Relaxed structures: KAgO2

In KAgO2, every K atom was replaced by Na or Cs. Each began in the structure of KAgO2, and the atoms and the lattice relaxed within its symmetry.

NaAgO2 (Cmcm), relaxed in PBEsol (VASP):
{"group": "Cmcm", "cell": {"a": 3.561, "b": 11.3, "c": 5.768}, "sites": [["Ag", "4c", 0, 0.496, 0.75], ["Na", "4c", 0, 0.2157, 0.75], ["O", "8f", 0, 0.3787, 0.0082]]}

CsAgO2 (Cmcm), relaxed in r2SCAN (VASP):
{"group": "Cmcm", "cell": {"a": 5.082, "b": 12.745, "c": 5.972}, "sites": [["Ag", "4c", 0, 0.4976, 0.75], ["Cs", "4c", 0, 0.1956, 0.75], ["O", "8f", 0, 0.3951, 0.0048]]}

CsAgO2 (Cmcm), relaxed in PBEsol (VASP):
{"group": "Cmcm", "cell": {"a": 5.071, "b": 12.49, "c": 5.955}, "sites": [["Ag", "4c", 0, 0.4975, 0.75], ["Cs", "4c", 0, 0.1953, 0.75], ["O", "8f", 0, 0.3937, 0.0051]]}
